BeHgZn2Te4 (C2)

BeHgZn2Te4 was modelled from BeHgZn2Te4 (Pmm2; itself made from ZnTe by substitution) by rearranging the Zn and Hg atoms into a pattern of space group C2.

We optimised the atoms and lattice with plane-wave PBEsol in VASP, keeping the symmetry. We then ran the hybrid HSE06@PBE (GPAW) on the result. For comparison we relaxed it with the machine-learned potential PET-OMat-S+D3(BJ).

Computing times, on virtual CPUs of a shared server
Method | k-points | One run
PBEsol (VASP) | 4×4×4 | not given
GLLB-SC (GPAW) | 4×4×4 | 6.1 min on 4 CPUs
HSE06@PBE (GPAW) | 2×2×2 | 12 min on 4 CPUs
PET-OMat-S+D3(BJ) | n/a | under 1 s on 1 CPU
One run is the wall time to compute the 16-atom cell from scratch, at fixed geometry with those k-points, plus any analysis of its bands, orbitals and charges, which differs between methods.

Spin-orbit coupling is left out of the properties listed below, though the crystal holds Hg and Te.

The crystal is monoclinic (C2). Its primitive cell in POSCAR format:
BeHgZn2Te4
1.0
4.2727 4.273 0
4.2759 -4.2762 0
-4.2743 0.0016 -12.2187
Be Zn Hg Te
2 4 2 8
Direct
0.2486 0.7486 0.4972
0.747 0.247 0.494
0.8671 0.8671 0.7343
0.5025 0.0025 0.005
0.6335 0.6335 0.2669
0.1302 0.1302 0.2603
0.3691 0.3691 0.7383
0.0021 0.5021 0.0042
0.0383 0.0424 0.6004
0.5621 0.558 0.6004
0.9502 0.4437 0.3894
0.4393 0.9457 0.3894
0.8051 0.8283 0.1397
0.3346 0.3114 0.1397
0.184 0.7114 0.8704
0.6864 0.159 0.8704

Property | PBEsol | HSE06@PBE | PET-OMat-S+D3(BJ)
Band gap (eV) | 0.93 | 1.82 | n/a
Formation energy (eV/atom) | −0.293 | n/a | −0.264
Volume per atom (Å³) | 27.91 | n/a | 28.04
Bulk modulus (GPa) | n/a | n/a | 49

In PBEsol the gap is direct in this ordered cell; the valence edge is mainly Te p; the conduction edge is mainly Te s, Zn s and Hg s. Local-orbital PBE in the program SIESTA disagrees on the volume per atom, giving 30.15 Å³.

At 0 K, PET-OMat-S+D3(BJ) finds no imaginary vibration in a supercell of 64 atoms.